Relaxed structures: AuZn

In AuZn, every Au atom was replaced by Cu or Ag. Each began in the structure of AuZn, and the atoms and the lattice relaxed within its symmetry.

AuZn (Pm-3m), relaxed in rVV10 (Quantum ESPRESSO):
{"group": "Pm-3m", "cell": {"a": 3.21}, "sites": [["Au", "1a", 0, 0, 0], ["Zn", "1b", 0.5, 0.5, 0.5]]}

AuZn (Pm-3m), relaxed in vdW-DF (SIESTA):
{"group": "Pm-3m", "cell": {"a": 3.257}, "sites": [["Au", "1a", 0, 0, 0], ["Zn", "1b", 0.5, 0.5, 0.5]]}

CuZn (Pm-3m), unstable to distortion according to a learned potential, relaxed in rVV10 (Quantum ESPRESSO):
{"group": "Pm-3m", "cell": {"a": 2.978}, "sites": [["Cu", "1a", 0, 0, 0], ["Zn", "1b", 0.5, 0.5, 0.5]]}

CuZn (Pm-3m), unstable to distortion according to a learned potential, relaxed in vdW-DF (SIESTA):
{"group": "Pm-3m", "cell": {"a": 3.02}, "sites": [["Cu", "1a", 0, 0, 0], ["Zn", "1b", 0.5, 0.5, 0.5]]}

AgZn (Pm-3m), unstable to distortion according to a learned potential, relaxed in rVV10 (Quantum ESPRESSO):
{"group": "Pm-3m", "cell": {"a": 3.205}, "sites": [["Ag", "1a", 0, 0, 0], ["Zn", "1b", 0.5, 0.5, 0.5]]}

AgZn (Pm-3m), unstable to distortion according to a learned potential, relaxed in vdW-DF (SIESTA):
{"group": "Pm-3m", "cell": {"a": 3.252}, "sites": [["Ag", "1a", 0, 0, 0], ["Zn", "1b", 0.5, 0.5, 0.5]]}

CuZn (Pm-3m), held on the lattice of AuZn, relaxed in PBE (VASP):
{"group": "Pm-3m", "cell": {"a": 3.188}, "sites": [["Cu", "1a", 0, 0, 0], ["Zn", "1b", 0.5, 0.5, 0.5]]}

CuZn (Pm-3m), held on the lattice of AuZn, relaxed in rVV10 (Quantum ESPRESSO):
{"group": "Pm-3m", "cell": {"a": 3.21}, "sites": [["Cu", "1a", 0, 0, 0], ["Zn", "1b", 0.5, 0.5, 0.5]]}

CuZn (Pm-3m), held on the lattice of AuZn, relaxed in vdW-DF (SIESTA):
{"group": "Pm-3m", "cell": {"a": 3.257}, "sites": [["Cu", "1a", 0, 0, 0], ["Zn", "1b", 0.5, 0.5, 0.5]]}
